Relaxed structures: SiSn

The amount of Sb in SiSn was varied, by putting it in place of one Sn atom (site 4 of 5) in cells of 40 and 10 atoms. In each cell the atoms and the lattice relaxed.

Sb substituting for Sn (site 4 of 5) in SiSn (R3m), 5% Sb, relaxed in PBEsol:
{"group": "R3m", "cell": {"a": 8.462, "c": 51.967}, "sites": [["Sb", "3a", 0, 0, 0.6544], ["Si", "3a", 0, 0, 0.0591], ["Si", "3a", 0, 0, 0.1043], ["Si", "3a", 0, 0, 0.4486], ["Si", "3a", 0, 0, 0.4938], ["Si", "3a", 0, 0, 0.8944], ["Si", "9b", 0.0004, 0.5002, 0.4489], ["Si", "9b", 0.0005, 0.5002, 0.4942], ["Si", "9b", 0.0017, 0.5009, 0.0589], ["Si", "9b", 0.1667, 0.3334, 0.227], ["Si", "9b", 0.1672, 0.3345, 0.4374], ["Sn", "3a", 0, 0, 0.2435], ["Sn", "3a", 0, 0, 0.2974], ["Sn", "3a", 0, 0, 0.7101], ["Sn", "3a", 0, 0, 0.8442], ["Sn", "9b", 0.0009, 0.5004, 0.7093], ["Sn", "9b", 0.0016, 0.5008, 0.2438], ["Sn", "9b", 0.1669, 0.3337, 0.177], ["Sn", "9b", 0.1698, 0.3396, 0.9886], ["Sn", "9b", 0.1713, 0.3425, 0.6315]]}

Sb substituting for Sn (site 4 of 5) in SiSn (R3m), 20% Sb, relaxed in PBEsol:
10
Lattice="2.0956 3.6297 0 -2.0956 3.6297 0 0 -2.4198 17.7926" pbc="T T T"
Sb 0 2.42 0.556
Sn 0 4.84 2
Sn 0 4.84 4.871
Si 0 0 5.746
Sn 0 0 8.349
Si 0 2.42 9.233
Si 0 2.42 11.587
Si 0 4.84 12.21
Si 0 4.84 14.558
Sn 0 0 15.406
